WMoS3Te (Imm2)

The starting structure is that of MoS2 (P6_3/mmc), with 1/2 of the Mo replaced by W and 1/4 of the S replaced by Te in one ordered arrangement.

How was it computed?
Structure relaxed by PBE+D3(BJ) in the program VASP. Relaxed separately: the machine-learned potential MACE-MPA-0+D3(BJ).

Computing times, on virtual CPUs of a shared server
Method | k-points | One run
PBE+D3(BJ) (VASP) | 8×8×8 | 4.2 min on 4 CPUs
MACE-MPA-0+D3(BJ) | n/a | under 1 s on 1 CPU
One run is the wall time to compute the 12-atom cell from scratch, at fixed geometry with those k-points, plus any analysis of its bands, orbitals and charges, which differs between methods.

Spin-orbit coupling is left out of the properties listed below, though the crystal holds Te and W. The formation energy's elemental references include the S8 molecule.

Where are the atoms?
The crystal is orthorhombic (Imm2). Its primitive cell in extended XYZ format, in Å:
12
Lattice="0 -3.235 0 -5.558 0 0 -2.779 -1.6175 -12.8331" pbc="T T T"
S -3.711 -3.235 -1.537
S -4.626 -1.618 -7.93
S -6.49 -1.618 -11.296
S -1.847 -3.235 -4.903
S -0.945 -1.618 -1.548
S -3.724 -3.235 -11.285
Mo -4.645 -1.618 0
Mo -1.859 0 0
Te -4.614 -1.618 -4.442
Te -1.835 -3.235 -8.391
W -3.694 -3.235 -6.424
W -6.473 -1.618 -6.409

Mo has 6 S at 2.41 to 2.42 Å.

What is known of its stability?
At 0 K, MACE-MPA-0+D3(BJ) finds a vibration that is very soft or unstable.

What does the calculation predict?
Method | Band gap (eV) | Formation energy (eV/atom) | Volume per atom (Å³)
PBE+D3(BJ) | 0.14 | −0.729 | 19.23
MACE-MPA-0+D3(BJ) | n/a | −0.707 | 19.54